Relaxed structures: Sr2TiTaO6

One point defect at a time was put into Sr2TiTaO6: Sr vacancy; Ta interstitial. The perfect cell has 30 atoms. Its lattice was held, and the atoms relaxed.

A neutral Sr vacancy in Sr2TiTaO6 (P4/mmm), 30-atom cell, relaxed in PBE (VASP):
{"group": "Cmm2", "cell": {"a": 5.671, "b": 17.014, "c": 8.033}, "sites": [["O", "2a", 0, 0, 0.2495], ["O", "2a", 0, 0, 0.7526], ["O", "4c", 0.25, 0.25, 0.5004], ["O", "4c", 0.25, 0.25, 0.9977], ["O", "4e", 0, 0.3279, 0.2486], ["O", "4e", 0, 0.3328, 0.7517], ["O", "8f", 0.2439, 0.0856, 0.9953], ["O", "8f", 0.2443, 0.0859, 0.5075], ["Sr", "2b", 0, 0.5, 0.715], ["Sr", "4e", 0, 0.1641, 0.2711], ["Sr", "4e", 0, 0.1671, 0.7323], ["Ta", "2a", 0, 0, 0.0046], ["Ta", "4e", 0, 0.3352, 0.0023], ["Ti", "2a", 0, 0, 0.4943], ["Ti", "4e", 0, 0.3358, 0.497]]}

A neutral Ta interstitial in Sr2TiTaO6 (P4/mmm), 30-atom cell, relaxed in PBE (VASP):
{"group": "Cmmm", "cell": {"a": 5.671, "b": 17.014, "c": 8.033}, "sites": [["O", "4e", 0.25, 0.25, 0], ["O", "4f", 0.25, 0.25, 0.5], ["O", "4k", 0, 0, 0.254], ["O", "8n", 0, 0.3301, 0.2515], ["O", "8p", 0.2323, 0.0905, 0], ["O", "8q", 0.2434, 0.0871, 0.5], ["Sr", "4l", 0, 0.5, 0.3302], ["Sr", "8n", 0, 0.1654, 0.2681], ["Ta", "2a", 0, 0, 0], ["Ta", "2b", 0, 0.5, 0], ["Ta", "4i", 0, 0.3326, 0], ["Ti", "2d", 0, 0, 0.5], ["Ti", "4j", 0, 0.329, 0.5]]}
